Relaxed structures: In7GaSe8

One point defect at a time was put into a sheet of In7GaSe8: Se vacancy (site 1 of 4); In vacancy (site 1 of 3). The perfect cell has 32 atoms. Its lattice was held, and the atoms relaxed.

A neutral Se vacancy (site 1 of 4) in a sheet of In7GaSe8, 32-atom cell, relaxed in r2SCAN:
31
Lattice="-12.0066 6.9324 0 -4.0025 -6.932 0 0 0 18.472" pbc="T T F"
Se -4.011 -2.306 6.529
Se -10.022 1.165 6.538
Se -8.009 -2.299 6.582
Se -6.016 1.154 6.582
Se -8.052 4.649 6.572
Se -14.041 1.149 6.651
Se -1.957 1.13 6.653
Se -12.017 4.654 6.651
In -5.992 -3.452 7.832
In -8.064 0.035 7.806
In -4.008 -0.017 7.832
In -6.049 3.493 7.803
In -2.029 -3.45 7.866
In -12.002 0.012 7.92
In -10.013 3.457 7.92
In -11.981 6.918 8.026
Ga -7.771 -0.135 10.452
In -5.963 -3.464 10.621
In -3.984 -0.037 10.621
In -6.118 3.533 10.575
In -2.048 -3.439 10.655
In -11.735 0.257 10.737
In -10.092 3.103 10.737
Ga -11.941 6.895 10.676
Se -8.047 -2.158 11.773
Se -14.071 1.113 11.827
Se -6.157 1.116 11.773
Se -1.9 1.097 11.817
Se -12.001 4.697 11.827
Se -8.078 4.664 11.845
Se -4.038 -2.29 11.985

A neutral Se vacancy (site 1 of 4) in a sheet of In7GaSe8, 32-atom cell, relaxed in PBEsol:
31
Lattice="-11.8912 6.8659 0 -3.964 -6.8654 0 0 0 18.472" pbc="T T F"
Se -9.908 1.143 6.435
Se -3.977 -2.281 6.54
Se -7.949 4.589 6.543
Se -7.93 -2.26 6.603
Se -13.912 1.139 6.649
Se -5.971 1.132 6.603
Se -11.905 4.614 6.649
Se -1.943 1.122 6.678
In -11.848 0.022 7.844
In -9.907 3.384 7.844
In -5.974 3.449 7.839
In -5.938 -3.409 7.879
In -2.018 -3.412 7.89
In -8.014 0.05 7.867
In -3.981 -0.019 7.879
In -11.869 6.853 8.051
Ga -7.997 0.041 10.527
In -5.925 -3.399 10.647
In -3.982 -0.034 10.647
In -11.58 0.166 10.642
In -9.897 3.081 10.642
In -6.016 3.473 10.591
In -2.015 -3.414 10.654
Ga -11.806 6.817 10.678
Se -7.992 -2.091 11.784
Se -13.858 1.073 11.807
Se -6.149 1.102 11.784
Se -1.867 1.078 11.828
Se -11.822 4.6 11.807
Se -7.99 4.613 11.841
Se -3.98 -2.279 12.015

A neutral In vacancy (site 1 of 3) in a sheet of In7GaSe8, 32-atom cell, spin-polarized, relaxed in r2SCAN:
31
Lattice="-12.0066 6.9324 0 -4.0025 -6.932 0 0 0 18.472" pbc="T T F"
Se -10.167 1.249 6.029
Se -7.905 4.564 6.356
Se -14.296 1.233 6.479
Se -12.217 4.833 6.479
Se -4.264 -2.159 6.658
Se -2.327 1.344 6.782
In -12.012 0.123 7.349
In -10.114 3.41 7.349
In -2.144 -3.383 7.729
Se -8.149 -1.669 7.931
In -0.182 0.105 7.943
Se -6.631 0.96 7.931
In -6.222 3.592 8.083
In -6.061 -3.362 8.167
In -4.121 -0.002 8.167
In -11.921 -0.071 10.128
In -9.901 3.428 10.128
Ga -7.723 -0.162 10.153
In -13.953 3.435 10.52
Ga -11.912 6.878 10.595
In -5.733 -3.591 10.904
In -3.759 -0.172 10.904
In -5.809 3.354 10.939
Se -9.662 0.957 11.165
Se -13.892 1 11.595
Se -11.814 4.599 11.595
Se -8 4.619 11.588
Se -7.796 -2.158 11.831
Se -6.031 0.899 11.831
Se -1.662 0.959 12.06
Se -3.735 -2.465 12.196

A neutral In vacancy (site 1 of 3) in a sheet of In7GaSe8, 32-atom cell, spin-polarized, relaxed in PBEsol:
31
Lattice="-11.8912 6.8659 0 -3.964 -6.8654 0 0 0 18.472" pbc="T T F"
Se -10.02 1.208 6.059
Se -7.829 4.521 6.346
Se -14.163 1.221 6.467
Se -12.102 4.79 6.467
Se -4.23 -2.135 6.648
Se -2.311 1.334 6.773
In -11.899 0.123 7.361
In -10.019 3.379 7.361
In -2.128 -3.348 7.739
Se -8.076 -1.614 7.928
Se -6.603 0.936 7.928
In -0.189 0.109 7.951
In -6.175 3.565 8.1
In -6.01 -3.323 8.176
In -4.09 0.001 8.176
Ga -7.651 -0.159 10.13
In -11.799 -0.064 10.117
In -9.807 3.386 10.117
In -13.817 3.401 10.509
Ga -11.796 6.811 10.582
In -5.672 -3.56 10.894
In -3.717 -0.174 10.894
In -5.74 3.314 10.931
Se -9.569 0.948 11.191
Se -13.752 0.986 11.602
Se -11.693 4.552 11.602
Se -7.928 4.577 11.58
Se -7.712 -2.121 11.829
Se -5.983 0.874 11.829
Se -1.639 0.946 12.069
Se -3.689 -2.447 12.203
